Relaxed structures: PbIn2O4

Shear strain was applied to PbIn2O4 between [001] and [010]. The strain is the decrease of the right angle between them, in hundredths of a radian. Only the atoms relaxed in the strained cells.

PbIn2O4 (Ama2), relaxed in r2SCAN (VASP):
{"group": "Ama2", "cell": {"a": 8.833, "b": 10.244, "c": 5.729}, "sites": [["In", "8c", 0.0457, 0.3268, 0.9691], ["O", "4a", 0, 0, 0.3054], ["O", "4b", 0.25, 0.3052, 0.7894], ["O", "8c", 0.0725, 0.3261, 0.3232], ["Pb", "4b", 0.25, 0.4609, 0.5113]]}

PbIn2O4 (Ama2), relaxed in PBEsol (Quantum ESPRESSO):
{"group": "Ama2", "cell": {"a": 8.753, "b": 10.127, "c": 5.712}, "sites": [["In", "8c", 0.0454, 0.3264, 0.97], ["O", "4a", 0, 0, 0.3011], ["O", "4b", 0.25, 0.3031, 0.7886], ["O", "8c", 0.0719, 0.3281, 0.3233], ["Pb", "4b", 0.25, 0.4631, 0.5145]]}

PbIn2O4 (Ama2), +0.75% shear strain between [001] and [010], relaxed in r2SCAN (VASP):
{"group": "Pm", "cell": {"a": 5.729, "b": 8.833, "c": 5.85, "beta": 118.89}, "sites": [["In", "2c", 0.2951, 0.2956, 0.6531], ["In", "2c", 0.6427, 0.2042, 0.3459], ["O", "1a", 0.4845, 0, 0.39], ["O", "1b", 0.0946, 0.5, 0.6105], ["O", "2c", 0.3059, 0.2495, 0.001], ["O", "2c", 0.6489, 0.3225, 0.6523], ["O", "2c", 0.9976, 0.1776, 0.3478], ["Pb", "1a", 0.0528, 0, 0.0777], ["Pb", "1b", 0.9695, 0.5, 0.9214]]}

PbIn2O4 (Ama2), +0.75% shear strain between [001] and [010], relaxed in PBEsol (Quantum ESPRESSO):
{"group": "Pm", "cell": {"a": 5.713, "b": 8.752, "c": 5.794, "beta": 119.1}, "sites": [["In", "2c", 0.2956, 0.2954, 0.6523], ["In", "2c", 0.6439, 0.2046, 0.3466], ["O", "1a", 0.4857, 0, 0.3935], ["O", "1b", 0.0913, 0.5, 0.6059], ["O", "2c", 0.3017, 0.25, 0.0012], ["O", "2c", 0.651, 0.3219, 0.6565], ["O", "2c", 0.9957, 0.178, 0.344], ["Pb", "1a", 0.0536, 0, 0.0736], ["Pb", "1b", 0.9752, 0.5, 0.926]]}

PbIn2O4 (Ama2), +1.5% shear strain between [001] and [010], relaxed in r2SCAN (VASP):
{"group": "Pm", "cell": {"a": 5.729, "b": 8.833, "c": 5.831, "beta": 118.56}, "sites": [["In", "2c", 0.2943, 0.2955, 0.6526], ["In", "2c", 0.643, 0.2041, 0.3454], ["O", "1a", 0.4848, 0, 0.3903], ["O", "1b", 0.0946, 0.5, 0.6108], ["O", "2c", 0.3065, 0.249, 0.002], ["O", "2c", 0.6485, 0.3225, 0.6524], ["O", "2c", 0.9981, 0.1777, 0.3479], ["Pb", "1a", 0.0552, 0, 0.0773], ["Pb", "1b", 0.9666, 0.5, 0.9209]]}

PbIn2O4 (Ama2), +1.5% shear strain between [001] and [010], relaxed in PBEsol (Quantum ESPRESSO):
{"group": "Pm", "cell": {"a": 5.713, "b": 8.752, "c": 5.776, "beta": 118.78}, "sites": [["In", "2c", 0.2948, 0.2954, 0.6518], ["In", "2c", 0.6442, 0.2046, 0.3461], ["O", "1a", 0.4858, 0, 0.3932], ["O", "1b", 0.0909, 0.5, 0.6056], ["O", "2c", 0.3024, 0.25, 0.0024], ["O", "2c", 0.6506, 0.3219, 0.6567], ["O", "2c", 0.9963, 0.178, 0.3443], ["Pb", "1a", 0.0558, 0, 0.0732], ["Pb", "1b", 0.9727, 0.5, 0.9256]]}

PbIn2O4 (Ama2), +2.25% shear strain between [001] and [010], relaxed in r2SCAN (VASP):
{"group": "Pm", "cell": {"a": 5.729, "b": 8.833, "c": 5.812, "beta": 118.23}, "sites": [["In", "2c", 0.2935, 0.2955, 0.6521], ["In", "2c", 0.6433, 0.2041, 0.3449], ["O", "1a", 0.4849, 0, 0.3902], ["O", "1b", 0.0941, 0.5, 0.6106], ["O", "2c", 0.3071, 0.2489, 0.0031], ["O", "2c", 0.648, 0.3226, 0.6525], ["O", "2c", 0.9986, 0.1776, 0.3481], ["Pb", "1a", 0.0574, 0, 0.0771], ["Pb", "1b", 0.964, 0.5, 0.9206]]}

PbIn2O4 (Ama2), +2.25% shear strain between [001] and [010], relaxed in PBEsol (Quantum ESPRESSO):
{"group": "Pm", "cell": {"a": 5.713, "b": 8.752, "c": 5.757, "beta": 118.45}, "sites": [["In", "2c", 0.2939, 0.2955, 0.6512], ["In", "2c", 0.6445, 0.2046, 0.3455], ["O", "1a", 0.486, 0, 0.3928], ["O", "1b", 0.0903, 0.5, 0.6052], ["O", "2c", 0.303, 0.2502, 0.0036], ["O", "2c", 0.6503, 0.3218, 0.657], ["O", "2c", 0.9969, 0.1779, 0.3445], ["Pb", "1a", 0.0579, 0, 0.073], ["Pb", "1b", 0.9702, 0.5, 0.9254]]}
